Relaxed structures: Ti2O

In Ti2O, one O atom in 9 was replaced by N, F or S. All runs used one cell of 27 atoms, in which the atoms and the lattice relaxed.

Ti2O (P-3m1), relaxed in HISS (our DFT code):
{"group": "P-3m1", "cell": {"a": 2.917, "c": 4.796}, "sites": [["O", "1a", 0, 0, 0], ["Ti", "2d", "1/3", "2/3", 0.7272]]}

N substituting for O in Ti2O (P-3m1), 1 in 9, relaxed in r2SCAN (our DFT code):
{"group": "R-3m", "cell": {"a": 8.88, "c": 14.387}, "sites": [["N", "3a", 0, 0, 0], ["O", "6c", 0, 0, 0.3335], ["O", "18f", 0, 0.3351, 0], ["Ti", "18h", 0.1096, 0.2191, 0.9134], ["Ti", "18h", 0.1106, 0.5553, 0.9103], ["Ti", "18h", 0.1111, 0.5555, 0.2437]]}

N substituting for O in Ti2O (P-3m1), 1 in 9, relaxed in PBEsol (our DFT code):
{"group": "R-3m", "cell": {"a": 8.884, "c": 14.121}, "sites": [["N", "3a", 0, 0, 0], ["O", "6c", 0, 0, 0.3334], ["O", "18f", 0, 0.3341, 0], ["Ti", "18h", 0.1096, 0.2191, 0.9149], ["Ti", "18h", 0.1106, 0.5553, 0.913], ["Ti", "18h", 0.111, 0.5555, 0.2461]]}

N substituting for O in Ti2O (P-3m1), 1 in 9, relaxed in r2SCAN+rVV10 (our DFT code):
{"group": "R-3m", "cell": {"a": 8.859, "c": 14.349}, "sites": [["N", "3a", 0, 0, 0], ["O", "6c", 0, 0, 0.3334], ["O", "18f", 0, 0.3351, 0], ["Ti", "18h", 0.1096, 0.2193, 0.9134], ["Ti", "18h", 0.1106, 0.5553, 0.9104], ["Ti", "18h", 0.1111, 0.5555, 0.2438]]}

N substituting for O in Ti2O (P-3m1), 1 in 9, relaxed in HSE06 (our DFT code):
{"group": "R-3m", "cell": {"a": 8.826, "c": 14.323}, "sites": [["N", "3a", 0, 0, 0], ["O", "6c", 0, 0, 0.3335], ["O", "18f", 0, 0.3353, 0], ["Ti", "18h", 0.1095, 0.2189, 0.9131], ["Ti", "18h", 0.1105, 0.5552, 0.9096], ["Ti", "18h", 0.1111, 0.5555, 0.2429]]}

N substituting for O in Ti2O (P-3m1), 1 in 9, relaxed in HISS (our DFT code):
{"group": "R-3m", "cell": {"a": 8.768, "c": 14.344}, "sites": [["N", "3a", 0, 0, 0], ["O", "6c", 0, 0, 0.3334], ["O", "18f", 0, 0.3356, 0], ["Ti", "18h", 0.1095, 0.219, 0.9121], ["Ti", "18h", 0.1107, 0.5553, 0.9086], ["Ti", "18h", 0.111, 0.5555, 0.242]]}

F substituting for O in Ti2O (P-3m1), 1 in 9, relaxed in r2SCAN (our DFT code):
{"group": "R-3m", "cell": {"a": 8.865, "c": 14.533}, "sites": [["F", "3a", 0, 0, 0], ["O", "6c", 0, 0, 0.3337], ["O", "18f", 0, 0.3305, 0], ["Ti", "18h", 0.1034, 0.5517, 0.5734], ["Ti", "18h", 0.1108, 0.2216, 0.2448], ["Ti", "18h", 0.1109, 0.5555, 0.2439]]}

F substituting for O in Ti2O (P-3m1), 1 in 9, relaxed in PBEsol (our DFT code):
{"group": "R-3m", "cell": {"a": 8.865, "c": 14.269}, "sites": [["F", "3a", 0, 0, 0], ["O", "6c", 0, 0, 0.3337], ["O", "18f", 0, 0.3308, 0], ["Ti", "18h", 0.1028, 0.5514, 0.5748], ["Ti", "18h", 0.1106, 0.2212, 0.2466], ["Ti", "18h", 0.1106, 0.5553, 0.2459]]}

F substituting for O in Ti2O (P-3m1), 1 in 9, relaxed in r2SCAN+rVV10 (our DFT code):
{"group": "R-3m", "cell": {"a": 8.844, "c": 14.492}, "sites": [["F", "3a", 0, 0, 0], ["O", "6c", 0, 0, 0.3337], ["O", "18f", 0, 0.3306, 0], ["Ti", "18h", 0.1036, 0.5518, 0.5736], ["Ti", "18h", 0.1108, 0.2216, 0.2449], ["Ti", "18h", 0.111, 0.5555, 0.244]]}

F substituting for O in Ti2O (P-3m1), 1 in 9, relaxed in HSE06 (our DFT code):
{"group": "R-3m", "cell": {"a": 8.819, "c": 14.463}, "sites": [["F", "3a", 0, 0, 0], ["O", "6c", 0, 0, 0.3336], ["O", "18f", 0, 0.3305, 0], ["Ti", "18h", 0.1033, 0.5517, 0.5729], ["Ti", "18h", 0.1108, 0.2215, 0.2442], ["Ti", "18h", 0.1111, 0.2222, 0.5769]]}

F substituting for O in Ti2O (P-3m1), 1 in 9, relaxed in HISS (our DFT code):
{"group": "R-3m", "cell": {"a": 8.763, "c": 14.48}, "sites": [["F", "3a", 0, 0, 0], ["O", "6c", 0, 0, 0.3337], ["O", "18f", 0, 0.3306, 0], ["Ti", "18h", 0.1039, 0.5519, 0.5723], ["Ti", "18h", 0.1108, 0.2215, 0.2433], ["Ti", "18h", 0.1111, 0.2222, 0.5762]]}

S substituting for O in Ti2O (P-3m1), 1 in 9, relaxed in r2SCAN (our DFT code):
{"group": "R-3m", "cell": {"a": 8.989, "c": 14.547}, "sites": [["O", "6c", 0, 0, 0.3347], ["O", "18f", 0, 0.3373, 0], ["S", "3a", 0, 0, 0], ["Ti", "18h", 0.0975, 0.5488, 0.5746], ["Ti", "18h", 0.1108, 0.2215, 0.2454], ["Ti", "18h", 0.1108, 0.2216, 0.5771]]}

S substituting for O in Ti2O (P-3m1), 1 in 9, relaxed in PBEsol (our DFT code):
{"group": "R-3m", "cell": {"a": 8.995, "c": 14.257}, "sites": [["O", "6c", 0, 0, 0.3344], ["O", "18f", 0, 0.3361, 0], ["S", "3a", 0, 0, 0], ["Ti", "18h", 0.0966, 0.5483, 0.5765], ["Ti", "18h", 0.1106, 0.2213, 0.2479], ["Ti", "18h", 0.1109, 0.2217, 0.5794]]}

S substituting for O in Ti2O (P-3m1), 1 in 9, relaxed in r2SCAN+rVV10 (our DFT code):
{"group": "R-3m", "cell": {"a": 8.968, "c": 14.507}, "sites": [["O", "6c", 0, 0, 0.3347], ["O", "18f", 0, 0.3372, 0], ["S", "3a", 0, 0, 0], ["Ti", "18h", 0.0974, 0.5487, 0.5746], ["Ti", "18h", 0.1107, 0.2215, 0.2455], ["Ti", "18h", 0.1108, 0.2217, 0.5772]]}

S substituting for O in Ti2O (P-3m1), 1 in 9, relaxed in HSE06 (our DFT code):
{"group": "R-3m", "cell": {"a": 8.932, "c": 14.49}, "sites": [["O", "6c", 0, 0, 0.3351], ["O", "18f", 0, 0.3372, 0], ["S", "3a", 0, 0, 0], ["Ti", "18h", 0.0981, 0.549, 0.574], ["Ti", "18h", 0.1108, 0.2215, 0.5765], ["Ti", "18h", 0.1108, 0.2216, 0.2448]]}

S substituting for O in Ti2O (P-3m1), 1 in 9, relaxed in HISS (our DFT code):
{"group": "R-3m", "cell": {"a": 8.874, "c": 14.511}, "sites": [["O", "6c", 0, 0, 0.3353], ["O", "18f", 0, 0.3376, 0], ["S", "3a", 0, 0, 0], ["Ti", "18h", 0.0987, 0.5494, 0.5733], ["Ti", "18h", 0.1108, 0.2216, 0.5755], ["Ti", "18h", 0.1109, 0.2217, 0.2438]]}

S substituting for O in Ti2O (P-3m1), 1 in 9, relaxed in LDA (CP2K):
{"group": "R-3m", "cell": {"a": 8.919, "c": 14.098}, "sites": [["O", "6c", 0, 0, 0.3345], ["O", "18f", 0, 0.336, 0], ["S", "3a", 0, 0, 0], ["Ti", "18h", 0.0962, 0.5481, 0.5767], ["Ti", "18h", 0.1106, 0.2211, 0.2481], ["Ti", "18h", 0.1109, 0.2217, 0.5796]]}
